RbK2Co2O4 (F222)

The starting structure is that of K3Fe2O4 (Fddd), with Fe replaced by Co, and the K on one of its sites replaced by Rb.

Method
VASP relaxed the atoms and the lattice in PBE+U, with PBE PAW potentials (O, K_sv, Co, Rb_sv), a 520 eV cutoff, Gaussian smearing of 0.05 eV, U = 3.32 eV on Co d and 4×4×4 k-points along the computed cell's own vectors. r2SCAN was run once at that geometry, with no U, from the same starting spins. The spins are collinear and spin–orbit coupling is left out, so no moment has an orbital part. An atom's moment is the part within a sphere round it, so the atoms' moments needn't add up to the cell's. In a test, such moments on V to Ni lay typically 0.2 to 0.4 μB from measured ordered moments. In a test, a search of spin orders like the one below ended with antiparallel spins for three in four known antiferromagnets, and with parallel ones for seven in eight ferromagnets.

Computing times, on virtual CPUs of a shared Intel Xeon server
Method | k-points | Work | Runs | Total CPU time
PBE+U (VASP) | 4×4×4 | 1 cell of 18 atoms, relaxed | 42 | 28 h
r2SCAN (VASP) | 4×4×4 | 1 cell of 18 atoms, fixed geometry | 1 | 2 h
A total includes any relaxation, mostly from another method's geometry, and further runs for band edges, spin states, other properties or references, whose cells and meshes can differ.

The PBE+U formation energy is against the pure elements, each relaxed by the same method but with no U on Co. It includes the fitted corrections of Wang et al. (2021) that the Materials Project uses: −0.687 eV for each O and −1.638 eV for each Co. In a test on known compounds, such values lay typically 0.05 eV per atom from measured enthalpies, and over 0.18 in one case of ten. It doesn't show whether the crystal is stable against other compounds.

Results
Property | Method and value
Net spin moment of the 18-atom cell | PBE+U gives 0.00 μB, r2SCAN gives 0.02 μB
Formation energy | PBE+U gives −1.446 eV/atom
Volume | PBE+U gives 16.57 Å³ per atom

In PBE+U the state given has antiparallel spins that cancel, and a gap at the computed k-points. Its spins started with sizes of 4 μB on Co. The crystal was first relaxed from a start with parallel spins, and two other patterns of signs were then tried at that geometry. The lower lay 55 meV per atom of Co below the first state, so it was relaxed in its turn and was taken further. The first had parallel spins, with a net moment of 14.00 μB for this cell. An order that wasn't tried may lie lower. While the symmetry was kept, the lowest of these states had partly filled d levels and no gap. So it was relaxed again with no symmetry, which lets the d orbitals fill otherwise. That lowered it by 26 meV per atom, and gave the structure and values here. The orders weren't compared again. Any distortions of under 0.02 Å were then averaged out. The crystal started in the space group Fddd and ended in F222. That change may belong to this one state at 0 K, and need not be seen in a sample.

Structure
The crystal is orthorhombic (F222). Its 18-atom cell in fractional coordinates:
a, b, c = 5.96, 6.448, 9.246 Å; α, β, γ = 81.44°, 108.8°, 117.52°
O 0.8911 0.7611 0.2582
O 0.319 0.6368 0.001
O 0.0552 0.1092 0.501
O 0.4479 0.8947 0.501
O 0.6841 0.367 0.001
O 0.3693 0.2427 0.2582
O 0.8747 0.2427 0.7438
O 0.8713 0.7611 0.7438
K 0.3926 0.0019 0.7831
K 0.3672 0.5019 0.7322
K 0.136 0.5019 0.2698
K 0.6105 0.0019 0.2189
Co 0.9435 0.5019 0.8848
Co 0.1909 0.0019 0.3796
Co 0.8122 0.0019 0.6223
Co 0.5597 0.5019 0.1172
Rb 0.7516 0.5019 0.501
Rb 0.0016 0.0019 0.001

Spin moments in μB, in the same order of atoms:
PBE+U: 0.18 0.00 0.00 0.00 0.00 0.17 −0.17 −0.17 0.00 0.00 0.00 0.00 2.54 2.84 −2.84 −2.54 0.00 0.00
r2SCAN: 0.18 0.00 0.00 0.00 0.00 0.18 −0.17 −0.17 0.00 0.00 0.00 0.00 2.43 2.75 −2.75 −2.43 0.00 0.00